Relaxed structures: Hf5In

One point defect at a time was put into Hf5In: In vacancy; He interstitial. The perfect cell has 24 atoms. Its lattice was held, and the atoms relaxed.

A neutral In vacancy in Hf5In (P4/mmm), 24-atom cell, relaxed in r2SCAN:
{"group": "I4/mmm", "cell": {"a": 6.278, "c": 27.11}, "sites": [["Hf", "4e", 0, 0, 0.1648], ["Hf", "4e", 0, 0, 0.337], ["Hf", "8f", 0.25, 0.25, 0.25], ["Hf", "8g", 0, 0.5, 0.1648], ["Hf", "16m", 0.249, 0.249, 0.4176], ["In", "2a", 0, 0, 0], ["In", "4c", 0, 0.5, 0]]}

A neutral In vacancy in Hf5In (P4/mmm), 24-atom cell, relaxed in PBEsol:
{"group": "I4/mmm", "cell": {"a": 6.207, "c": 26.781}, "sites": [["Hf", "4e", 0, 0, 0.1655], ["Hf", "4e", 0, 0, 0.3359], ["Hf", "8f", 0.25, 0.25, 0.25], ["Hf", "8g", 0, 0.5, 0.1654], ["Hf", "16m", 0.2486, 0.2486, 0.4171], ["In", "2a", 0, 0, 0], ["In", "4c", 0, 0.5, 0]]}

A neutral He interstitial in Hf5In (P4/mmm), 24-atom cell, relaxed in r2SCAN:
{"group": "Imm2", "cell": {"a": 6.278, "b": 6.278, "c": 27.11}, "sites": [["He", "2a", 0, 0, 0.6937], ["Hf", "4c", 0.2316, 0.5, 0.2405], ["Hf", "4c", 0.2477, 0, 0.2343], ["Hf", "4c", 0.2484, 0.5, 0.901], ["Hf", "4c", 0.2486, 0, 0.9001], ["Hf", "4c", 0.249, 0, 0.5697], ["Hf", "4c", 0.2492, 0, 0.0689], ["Hf", "4d", 0, 0.249, 0.1517], ["Hf", "4d", 0, 0.2495, 0.8196], ["Hf", "4d", 0, 0.2505, 0.3196], ["Hf", "4d", 0, 0.268, 0.6462], ["In", "4d", 0, 0.2503, 0.4846], ["In", "4d", 0, 0.2508, 0.9848]]}

A neutral He interstitial in Hf5In (P4/mmm), 24-atom cell, relaxed in PBEsol:
{"group": "Imm2", "cell": {"a": 6.207, "b": 6.207, "c": 26.781}, "sites": [["He", "2a", 0, 0, 0.6936], ["Hf", "4c", 0.2311, 0.5, 0.2412], ["Hf", "4c", 0.2474, 0, 0.2347], ["Hf", "4c", 0.2484, 0.5, 0.9007], ["Hf", "4c", 0.2487, 0, 0.8999], ["Hf", "4c", 0.2489, 0, 0.5697], ["Hf", "4c", 0.249, 0, 0.0687], ["Hf", "4d", 0, 0.2483, 0.3196], ["Hf", "4d", 0, 0.2488, 0.1521], ["Hf", "4d", 0, 0.2505, 0.8191], ["Hf", "4d", 0, 0.2685, 0.6463], ["In", "4d", 0, 0.2504, 0.4845], ["In", "4d", 0, 0.251, 0.9847]]}
